Relaxed structures: BaSiO3

Biaxial strain was applied to BaSiO3 in the (001) plane. Positive strain is tensile. The atoms and the rest of the lattice relaxed, so that the only stress is the imposed one.

BaSiO3 (P212121), relaxed in r2SCAN (VASP):
{"group": "P2_12_12_1", "cell": {"a": 4.587, "b": 5.617, "c": 12.477}, "sites": [["Ba", "4a", 0.2284, 0.1865, 0.1425], ["O", "4a", 0.1776, 0.2795, 0.5433], ["O", "4a", 0.2406, 0.077, 0.9042], ["O", "4a", 0.2434, 0.6144, 0.8326], ["Si", "4a", 0.1756, 0.8008, 0.9265]]}

BaSiO3 (P212121), relaxed in r2SCAN-L (VASP):
{"group": "P2_12_12_1", "cell": {"a": 4.58, "b": 5.603, "c": 12.445}, "sites": [["Ba", "4a", 0.229, 0.1864, 0.1425], ["O", "4a", 0.179, 0.2801, 0.5439], ["O", "4a", 0.2411, 0.0779, 0.9039], ["O", "4a", 0.2434, 0.6128, 0.8322], ["Si", "4a", 0.1758, 0.8006, 0.9262]]}

BaSiO3 (P212121), -2.4% biaxial strain in the (001) plane, relaxed in r2SCAN (VASP):
{"group": "P2_12_12_1", "cell": {"a": 4.477, "b": 5.483, "c": 12.764}, "sites": [["Ba", "4a", 0.2304, 0.1829, 0.1425], ["O", "4a", 0.1855, 0.2854, 0.5425], ["O", "4a", 0.2426, 0.6252, 0.8324], ["O", "4a", 0.2428, 0.09, 0.9106], ["Si", "4a", 0.1756, 0.8065, 0.9278]]}

BaSiO3 (P212121), -2.4% biaxial strain in the (001) plane, relaxed in PBEsol (VASP):
{"group": "P2_12_12_1", "cell": {"a": 4.442, "b": 5.44, "c": 12.731}, "sites": [["Ba", "4a", 0.2311, 0.1812, 0.1418], ["O", "4a", 0.1911, 0.2869, 0.5441], ["O", "4a", 0.2433, 0.0967, 0.9124], ["O", "4a", 0.2446, 0.6268, 0.8306], ["Si", "4a", 0.1767, 0.8084, 0.9275]]}

BaSiO3 (P212121), -1.2% biaxial strain in the (001) plane, relaxed in r2SCAN (VASP):
{"group": "P2_12_12_1", "cell": {"a": 4.532, "b": 5.55, "c": 12.614}, "sites": [["Ba", "4a", 0.2295, 0.185, 0.1425], ["O", "4a", 0.1817, 0.2825, 0.5429], ["O", "4a", 0.2417, 0.083, 0.9071], ["O", "4a", 0.2426, 0.619, 0.8325], ["Si", "4a", 0.1754, 0.8033, 0.9271]]}

BaSiO3 (P212121), -1.2% biaxial strain in the (001) plane, relaxed in PBEsol (VASP):
{"group": "P2_12_12_1", "cell": {"a": 4.496, "b": 5.507, "c": 12.586}, "sites": [["Ba", "4a", 0.2298, 0.1831, 0.1416], ["O", "4a", 0.1874, 0.2841, 0.5445], ["O", "4a", 0.2419, 0.0905, 0.9094], ["O", "4a", 0.2448, 0.6215, 0.8306], ["Si", "4a", 0.176, 0.8057, 0.9268]]}

BaSiO3 (P212121), +1.2% biaxial strain in the (001) plane, relaxed in r2SCAN (VASP):
{"group": "P2_12_12_1", "cell": {"a": 4.642, "b": 5.685, "c": 12.348}, "sites": [["Ba", "4a", 0.2272, 0.1881, 0.143], ["O", "4a", 0.1732, 0.276, 0.5437], ["O", "4a", 0.2392, 0.0707, 0.901], ["O", "4a", 0.2448, 0.6098, 0.8329], ["Si", "4a", 0.1761, 0.7982, 0.926]]}

BaSiO3 (P212121), +1.2% biaxial strain in the (001) plane, relaxed in PBEsol (VASP):
{"group": "P2_12_12_1", "cell": {"a": 4.606, "b": 5.641, "c": 12.33}, "sites": [["Ba", "4a", 0.2266, 0.1857, 0.1417], ["O", "4a", 0.179, 0.2779, 0.5453], ["O", "4a", 0.239, 0.0795, 0.9042], ["O", "4a", 0.2472, 0.6141, 0.8308], ["Si", "4a", 0.1762, 0.8015, 0.9259]]}

BaSiO3 (P212121), +2.4% biaxial strain in the (001) plane, relaxed in r2SCAN (VASP):
{"group": "P2_12_12_1", "cell": {"a": 4.697, "b": 5.752, "c": 12.236}, "sites": [["Ba", "4a", 0.2259, 0.1886, 0.1433], ["O", "4a", 0.168, 0.2724, 0.544], ["O", "4a", 0.2378, 0.0655, 0.8984], ["O", "4a", 0.2472, 0.6071, 0.8331], ["Si", "4a", 0.1774, 0.7963, 0.9257]]}

BaSiO3 (P212121), +2.4% biaxial strain in the (001) plane, relaxed in PBEsol (VASP):
{"group": "P2_12_12_1", "cell": {"a": 4.66, "b": 5.708, "c": 12.223}, "sites": [["Ba", "4a", 0.2243, 0.1859, 0.1419], ["O", "4a", 0.1736, 0.2741, 0.5456], ["O", "4a", 0.2373, 0.0753, 0.9022], ["O", "4a", 0.2495, 0.3873, 0.3308], ["Si", "4a", 0.1775, 0.8003, 0.9256]]}

BaSiO3 (P212121), +2.4% biaxial strain in the (001) plane, relaxed in r2SCAN-L (VASP):
{"group": "P2_12_12_1", "cell": {"a": 4.69, "b": 5.738, "c": 12.197}, "sites": [["Ba", "4a", 0.2262, 0.1886, 0.1431], ["O", "4a", 0.1704, 0.2735, 0.5447], ["O", "4a", 0.2384, 0.0666, 0.8984], ["O", "4a", 0.2465, 0.6057, 0.8327], ["Si", "4a", 0.1769, 0.7962, 0.9255]]}

BaSiO3 (P212121), +2.4% biaxial strain in the (001) plane, other dimensions held, relaxed in r2SCAN (VASP):
{"group": "P2_12_12_1", "cell": {"a": 4.697, "b": 5.752, "c": 12.475}, "sites": [["Ba", "4a", 0.2266, 0.186, 0.1424], ["O", "4a", 0.1622, 0.2723, 0.542], ["O", "4a", 0.2382, 0.0727, 0.9033], ["O", "4a", 0.2485, 0.3814, 0.3327], ["Si", "4a", 0.1818, 0.801, 0.9266]]}

BaSiO3 (P212121), +2.4% biaxial strain in the (001) plane, other dimensions held, relaxed in PBEsol (VASP):
{"group": "P2_12_12_1", "cell": {"a": 4.66, "b": 5.708, "c": 12.451}, "sites": [["Ba", "4a", 0.2246, 0.1839, 0.1411], ["O", "4a", 0.1667, 0.2732, 0.5437], ["O", "4a", 0.2381, 0.0813, 0.9062], ["O", "4a", 0.2436, 0.3769, 0.3307], ["Si", "4a", 0.1829, 0.8043, 0.9264]]}
